Relaxed structures: WSiC2

One point defect at a time was put into WSiC2: Si-on-C antisite (next to 4 Si); C vacancy (next to 4 W); W-on-Si antisite (site 1 of 2). The perfect cell has 32 atoms. Its lattice was held, and the atoms relaxed.

WSiC2 (P3m1), relaxed in r2SCAN (VASP):
{"group": "P3m1", "cell": {"a": 3.108, "c": 11.079}, "sites": [["C", "1a", 0, 0, 0.7302], ["C", "1b", "1/3", "2/3", 0.0072], ["C", "1b", "1/3", "2/3", 0.5025], ["C", "1c", "2/3", "1/3", 0.277], ["Si", "1b", "1/3", "2/3", 0.6765], ["Si", "1c", "2/3", "1/3", 0.4486], ["W", "1a", 0, 0, 0.9215], ["W", "1b", "1/3", "2/3", 0.1884]]}

A neutral Si-on-C antisite (next to 4 Si) in WSiC2 (P3m1), 32-atom cell, relaxed in r2SCAN (VASP):
{"group": "P3m1", "cell": {"a": 6.215, "c": 11.079}, "sites": [["C", "1a", 0, 0, 0.0302], ["C", "1b", "1/3", "2/3", 0.727], ["C", "1c", "2/3", "1/3", 0.2835], ["C", "3d", 0.0037, 0.5019, 0.9994], ["C", "3d", 0.179, 0.3579, 0.2688], ["C", "3d", 0.3468, 0.1734, 0.7332], ["C", "3d", 0.5, 0, 0.502], ["Si", "1a", 0, 0, 0.5136], ["Si", "1a", 0, 0, 0.7274], ["Si", "1c", "2/3", "1/3", 0.4493], ["Si", "3d", 0.0027, 0.5013, 0.6734], ["Si", "3d", 0.1834, 0.3668, 0.437], ["W", "1a", 0, 0, 0.2079], ["W", "1b", "1/3", "2/3", 0.9175], ["W", "3d", 0.3163, 0.1581, 0.9243], ["W", "3d", 0.5102, 0.0203, 0.1791]]}

A neutral Si-on-C antisite (next to 4 Si) in WSiC2 (P3m1), 32-atom cell, relaxed in PBEsol (GPAW):
{"group": "P3m1", "cell": {"a": 6.187, "c": 11.077}, "sites": [["C", "1a", 0, 0, 0.0275], ["C", "1b", "1/3", "2/3", 0.7276], ["C", "1c", "2/3", "1/3", 0.2814], ["C", "3d", 0.0055, 0.5027, 0.0004], ["C", "3d", 0.1782, 0.3564, 0.2682], ["C", "3d", 0.3483, 0.1741, 0.7341], ["C", "3d", 0.5004, 0.0007, 0.5018], ["Si", "1a", 0, 0, 0.5203], ["Si", "1a", 0, 0, 0.7338], ["Si", "1c", "2/3", "1/3", 0.4482], ["Si", "3d", 0.003, 0.5015, 0.673], ["Si", "3d", 0.1827, 0.3655, 0.4361], ["W", "1a", 0, 0, 0.2045], ["W", "1b", "1/3", "2/3", 0.9162], ["W", "3d", 0.3198, 0.1599, 0.9237], ["W", "3d", 0.5089, 0.0179, 0.1789]]}

A neutral C vacancy (next to 4 W) in WSiC2 (P3m1), 32-atom cell, relaxed in r2SCAN (VASP):
{"group": "P3m1", "cell": {"a": 6.215, "c": 11.079}, "sites": [["C", "1a", 0, 0, 0.5034], ["C", "1b", "1/3", "2/3", 0.7326], ["C", "1c", "2/3", "1/3", 0.2836], ["C", "3d", 0.001, 0.5005, 0.5059], ["C", "3d", 0.1681, 0.3361, 0.2706], ["C", "3d", 0.3314, 0.1657, 0.7395], ["C", "3d", 0.5022, 0.0045, 0.9931], ["Si", "1a", 0, 0, 0.6812], ["Si", "1c", "2/3", "1/3", 0.4535], ["Si", "3d", 0.1664, 0.3328, 0.4459], ["Si", "3d", 0.5021, 0.0042, 0.6809], ["W", "1a", 0, 0, 0.1686], ["W", "1b", "1/3", "2/3", 0.916], ["W", "3d", 0.2889, 0.1445, 0.9399], ["W", "3d", 0.5091, 0.0181, 0.1781]]}

A neutral W-on-Si antisite (site 1 of 2) in WSiC2 (P3m1), 32-atom cell, relaxed in r2SCAN (VASP):
{"group": "P3m1", "cell": {"a": 6.215, "c": 11.079}, "sites": [["C", "1a", 0, 0, 0.7351], ["C", "1b", "1/3", "2/3", 0.2544], ["C", "1c", "2/3", "1/3", 0.0193], ["C", "1c", "2/3", "1/3", 0.506], ["C", "3d", 0.1633, 0.3265, 0.5062], ["C", "3d", 0.1754, 0.3507, 0.9998], ["C", "3d", 0.3319, 0.166, 0.2826], ["C", "3d", 0.5003, 0.0007, 0.7296], ["Si", "1c", "2/3", "1/3", 0.6786], ["Si", "3d", 0.1668, 0.3337, 0.681], ["Si", "3d", 0.336, 0.168, 0.4496], ["W", "1a", 0, 0, 0.9335], ["W", "1b", "1/3", "2/3", 0.4302], ["W", "1c", "2/3", "1/3", 0.1956], ["W", "3d", 0.1558, 0.3116, 0.1827], ["W", "3d", 0.5082, 0.0164, 0.9202]]}

A neutral W-on-Si antisite (site 1 of 2) in WSiC2 (P3m1), 32-atom cell, relaxed in PBEsol (GPAW):
{"group": "P3m1", "cell": {"a": 6.187, "c": 11.077}, "sites": [["C", "1a", 0, 0, 0.2527], ["C", "1b", "1/3", "2/3", 0.0149], ["C", "1b", "1/3", "2/3", 0.5071], ["C", "1c", "2/3", "1/3", 0.7349], ["C", "3d", 0.0019, 0.501, 0.2819], ["C", "3d", 0.167, 0.3341, 0.7314], ["C", "3d", 0.3208, 0.1604, 0.0024], ["C", "3d", 0.3378, 0.1689, 0.5061], ["Si", "1b", "1/3", "2/3", 0.6792], ["Si", "3d", 0.0038, 0.5019, 0.4495], ["Si", "3d", 0.3323, 0.1661, 0.6813], ["W", "1a", 0, 0, 0.429], ["W", "1b", "1/3", "2/3", 0.1917], ["W", "1c", "2/3", "1/3", 0.9284], ["W", "3d", 0.1721, 0.3442, 0.9204], ["W", "3d", 0.3543, 0.1771, 0.1838]]}
